Relaxed structures: Nb3MoS8

In Nb3MoS8, every Mo atom was replaced by Ti, Ta, W or Re. Each began in the structure of Nb3MoS8, and the atoms and the lattice relaxed within its symmetry.

Nb3MoS8 (R3m), relaxed in vdW-DF3-opt2 (Quantum ESPRESSO):
{"group": "R3m", "cell": {"a": 6.577, "c": 17.898}, "sites": [["Mo", "3a", 0, 0, 0.0001], ["Nb", "9b", 0.0063, 0.5031, 0.9998], ["S", "3a", 0, 0, 0.2439], ["S", "3a", 0, 0, 0.423], ["S", "9b", 0.1686, 0.3371, 0.7532], ["S", "9b", 0.1687, 0.3375, 0.5803]]}

Nb3MoS8 (R3m), relaxed in LDA (VASP):
{"group": "R3m", "cell": {"a": 6.493, "c": 17.43}, "sites": [["Mo", "3a", 0, 0, 0.0001], ["Nb", "9b", 0.0061, 0.5031, 0.9997], ["S", "3a", 0, 0, 0.2422], ["S", "3a", 0, 0, 0.4247], ["S", "9b", 0.1686, 0.3373, 0.7548], ["S", "9b", 0.1688, 0.3376, 0.5788]]}

TiNb3S8 (R3m), spin-polarized, relaxed in rVV10 (our DFT code):
{"group": "R3m", "cell": {"a": 6.749, "c": 18.245}, "sites": [["Nb", "9b", 0.1715, 0.343, 0.3332], ["S", "3a", 0, 0, 0.249], ["S", "3a", 0, 0, 0.418], ["S", "9b", 0.1688, 0.3377, 0.7527], ["S", "9b", 0.1689, 0.3378, 0.5808], ["Ti", "3a", 0, 0, 0.9998]]}

TiNb3S8 (R3m), spin-polarized, relaxed in HSE06+D3(BJ) (our DFT code):
{"group": "R3m", "cell": {"a": 6.581, "c": 17.51}, "sites": [["Nb", "9b", 0.0009, 0.5005, 0.0002], ["S", "3a", 0, 0, 0.5778], ["S", "3a", 0, 0, 0.7552], ["S", "9b", 0.0029, 0.5015, 0.7538], ["S", "9b", 0.003, 0.5015, 0.5794], ["Ti", "3a", 0, 0, 0.0002]]}

TaNb3S8 (R3m), relaxed in rVV10 (our DFT code):
{"group": "R3m", "cell": {"a": 6.746, "c": 18.312}, "sites": [["Nb", "9b", 0.1717, 0.3435, 0.3334], ["S", "3a", 0, 0, 0.5783], ["S", "3a", 0, 0, 0.7548], ["S", "9b", 0.1667, 0.3335, 0.9148], ["S", "9b", 0.1669, 0.3338, 0.085], ["Ta", "3a", 0, 0, 0.0002]]}

TaNb3S8 (R3m), relaxed in HSE06+D3(BJ) (our DFT code):
{"group": "R3m", "cell": {"a": 6.573, "c": 17.511}, "sites": [["Nb", "9b", 0.1737, 0.3474, 0.3334], ["S", "3a", 0, 0, 0.575], ["S", "3a", 0, 0, 0.7579], ["S", "9b", 0.1676, 0.3353, 0.9129], ["S", "9b", 0.1679, 0.3359, 0.0869], ["Ta", "3a", 0, 0, 0.0004]]}

Nb3WS8 (R3m), relaxed in rVV10 (our DFT code):
{"group": "R3m", "cell": {"a": 6.674, "c": 18.273}, "sites": [["Nb", "9b", 0.1715, 0.3431, 0.3335], ["S", "3a", 0, 0, 0.5775], ["S", "3a", 0, 0, 0.7555], ["S", "9b", 0.0043, 0.5022, 0.5816], ["S", "9b", 0.0044, 0.5022, 0.7517], ["W", "3a", 0, 0, 0]]}

Nb3WS8 (R3m), relaxed in HSE06+D3(BJ) (our DFT code):
{"group": "R3m", "cell": {"a": 6.481, "c": 17.457}, "sites": [["Nb", "9b", 0.1736, 0.3473, 0.3335], ["S", "3a", 0, 0, 0.5735], ["S", "3a", 0, 0, 0.7595], ["S", "9b", 0.0034, 0.5017, 0.5794], ["S", "9b", 0.0035, 0.5017, 0.7538], ["W", "3a", 0, 0, 0.0001]]}

Nb3ReS8 (R3m), relaxed in r2SCAN+D3(BJ) (our DFT code):
{"group": "R3m", "cell": {"a": 6.55, "c": 18.125}, "sites": [["Nb", "9b", 0.1724, 0.3448, 0.3335], ["Re", "3a", 0, 0, 0], ["S", "3a", 0, 0, 0.5774], ["S", "3a", 0, 0, 0.7555], ["S", "9b", 0.0056, 0.5028, 0.5826], ["S", "9b", 0.0057, 0.5028, 0.7507]]}

Nb3ReS8 (R3m), relaxed in rVV10 (our DFT code):
{"group": "R3m", "cell": {"a": 6.639, "c": 18.238}, "sites": [["Nb", "9b", 0.0111, 0.5055, 0.9999], ["Re", "3a", 0, 0, 0], ["S", "3a", 0, 0, 0.244], ["S", "3a", 0, 0, 0.4231], ["S", "9b", 0.1692, 0.3385, 0.7515], ["S", "9b", 0.1692, 0.3385, 0.5819]]}

Nb3ReS8 (R3m), relaxed in vdW-DF3-opt2 (Quantum ESPRESSO):
{"group": "R3m", "cell": {"a": 6.536, "c": 17.957}, "sites": [["Nb", "9b", 0.1721, 0.3443, 0.3335], ["Re", "3a", 0, 0, 0], ["S", "3a", 0, 0, 0.5758], ["S", "3a", 0, 0, 0.7571], ["S", "9b", 0.0055, 0.5027, 0.581], ["S", "9b", 0.0055, 0.5027, 0.7523]]}

Nb3ReS8 (R3m), relaxed in LDA (VASP):
{"group": "R3m", "cell": {"a": 6.456, "c": 17.506}, "sites": [["Nb", "9b", 0.0106, 0.5053, 0.9998], ["Re", "3a", 0, 0, 0], ["S", "3a", 0, 0, 0.2414], ["S", "3a", 0, 0, 0.4258], ["S", "9b", 0.1691, 0.3381, 0.5795], ["S", "9b", 0.1692, 0.3383, 0.7539]]}

Nb3ReS8 (R3m), relaxed in HSE06+D3(BJ) (our DFT code):
{"group": "R3m", "cell": {"a": 6.44, "c": 17.461}, "sites": [["Nb", "9b", 0.0122, 0.5061, 0.9998], ["Re", "3a", 0, 0, 0], ["S", "3a", 0, 0, 0.2409], ["S", "3a", 0, 0, 0.4263], ["S", "9b", 0.169, 0.3381, 0.7537], ["S", "9b", 0.1691, 0.3382, 0.5797]]}
